Trigonal PbGeP2 from first principles

PbGeP2 was built from PbSnAs2 (R3m; itself made from GaP by substitution) by replacing Sn by Ge, then replacing As by P.

Method
The geometry is from PBE+D3(BJ) (VASP, 500 eV cutoff) under symmetry constraints.

Computing times, on virtual CPUs of a shared server
Method | k-points | One run
PBE+D3(BJ) (VASP) | 10×10×10 | 3.6 min on 2 CPUs
One run is the wall time to compute the 4-atom cell from scratch, at fixed geometry with those k-points, plus any analysis of its bands, orbitals and charges, which differs between methods.

A machine-learned potential finds that this structure, once disturbed, distorts and gains at least 52 meV per atom. Spin-orbit coupling is left out of the properties listed below, though the crystal holds Pb. The formation energy's elemental references include orthorhombic P.

Structure
Trigonal, R3m (No. 160, hexagonal axes), with a = 3.818 Å, c = 25.592 Å
P 3a (0, 0, 0.1409), 3a (0, 0, 0.6026)
Ge 3a (0, 0, 0.5132)
Pb 3a (0, 0, 0.9933)

Ge has 4 P at 2.29 to 2.42 Å.

Properties
Method | Band gap (eV) | Formation energy (eV/atom) | Volume per atom (Å³)
PBE+D3(BJ) | 0.06 | 0.162 | 26.92

Stability
In PBE+D3(BJ) it is unstable against its elements.